Monoclinic Ba2SrTeS2 from first principles

Ba2SrTeS2 was derived from Ba2SrS3 (P-3m1) by replacing 33.3% of the S by Te in an ordered pattern.

The geometry is from HSE06 (our DFT code, 420 eV cutoff) under symmetry constraints. Values from r2SCAN (our DFT code) and the machine-learned potential PET-OMat-S follow a separate relaxation.

Computing times, on virtual CPUs of a shared AMD EPYC server
Method | k-points | One run
HSE06 (our DFT code) | 6×6×6 | 79 s on 16 CPUs
r2SCAN (our DFT code) | 6×6×6 | 3.2 min on 2 CPUs
TM (VASP) | 6×6×6 | not given
PET-OMat-S | n/a | under 1 s on 1 CPU
One run is the wall time to compute the 12-atom cell from scratch, at fixed geometry with those k-points, plus any analysis of its bands, orbitals and charges, which differs between methods.

Spin-orbit coupling is left out of the properties listed below, though the crystal holds Te. The formation energy's elemental references include the S8 molecule.

The crystal is monoclinic (Cm). Its primitive cell in POSCAR format:
Ba2SrTeS2
1.0
-4.5859 0 0
0 8.0185 -0.0055
2.2929 -4.0015 -11.2455
Te S Sr Ba
2 4 2 4
Direct
0.7556 0.7518 0.5111
0.5711 0.9066 0.1422
0.2504 0.252 0.5007
0.0767 0.4073 0.1534
0.4194 0.0929 0.8388
0.9242 0.5814 0.8485
0.9922 0.0197 0.9843
0.4989 0.478 0.9979
0.836 0.1884 0.672
0.3475 0.6631 0.6949
0.1635 0.83 0.3269
0.6646 0.3289 0.3292

Band gap (eV): HSE06 gives 2.51, r2SCAN gives 2.11
Formation energy (eV/atom): HSE06 gives −2.160, r2SCAN gives −2.276, PET-OMat-S gives −1.943
Volume per atom (Å³): HSE06 gives 34.47, r2SCAN gives 34.68, PET-OMat-S gives 35.13
Bulk modulus (GPa): PET-OMat-S gives 36
Harmonic-mean hole mass (m_e): r2SCAN gives 0.55

In HSE06 the gap is indirect.

At 0 K, PBEsol in our DFT code finds no imaginary vibration at the zone centre. Its HSE06 energy of mixing from Ba2SrS3 and Ba2SrTe3 in the P-3m1 structure is +53 meV/atom.